Relaxed structures: Fe3GaSi2

In Fe3GaSi2, a fraction x of the Ga atoms was replaced by Al. Every composition used one cell of 12 atoms with 2 of these sites, and the atoms and the lattice relaxed.

Fe3GaSi2 (P6/mmm), spin-polarized, relaxed in PBEsol (VASP):
{"group": "P6/mmm", "cell": {"a": 4.893, "c": 3.777}, "sites": [["Fe", "3f", 0, 0.5, 0], ["Ga", "1a", 0, 0, 0], ["Si", "2d", "1/3", "2/3", 0.5]]}

Fe3GaSi2 (P6/mmm), spin-polarized, relaxed in LDA (our DFT code):
{"group": "P6/mmm", "cell": {"a": 4.852, "c": 3.731}, "sites": [["Fe", "3f", 0, 0.5, 0], ["Ga", "1a", 0, 0, 0], ["Si", "2d", "1/3", "2/3", 0.5]]}

Fe6AlGaSi4 (P6/mmm), spin-polarized, relaxed in LDA (our DFT code):
{"group": "P6/mmm", "cell": {"a": 4.856, "c": 7.451}, "sites": [["Al", "1a", 0, 0, 0], ["Fe", "3f", 0, 0.5, 0], ["Fe", "3g", 0, 0.5, 0.5], ["Ga", "1b", 0, 0, 0.5], ["Si", "4h", "1/3", "2/3", 0.2486]]}

Fe3AlSi2 (P6/mmm), spin-polarized, relaxed in PBEsol (VASP):
{"group": "P6/mmm", "cell": {"a": 4.898, "c": 3.765}, "sites": [["Al", "1a", 0, 0, 0], ["Fe", "3f", 0, 0.5, 0], ["Si", "2d", "1/3", "2/3", 0.5]]}

Fe3AlSi2 (P6/mmm), spin-polarized, relaxed in LDA (our DFT code):
{"group": "P6/mmm", "cell": {"a": 4.86, "c": 3.718}, "sites": [["Al", "1a", 0, 0, 0], ["Fe", "3f", 0, 0.5, 0], ["Si", "2d", "1/3", "2/3", 0.5]]}

Fe3AlSi2 (P6/mmm), spin-polarized, relaxed in r2SCAN (our DFT code):
{"group": "P6/mmm", "cell": {"a": 4.893, "c": 3.86}, "sites": [["Al", "1a", 0, 0, 0], ["Fe", "3f", 0, 0.5, 0], ["Si", "2d", "1/3", "2/3", 0.5]]}
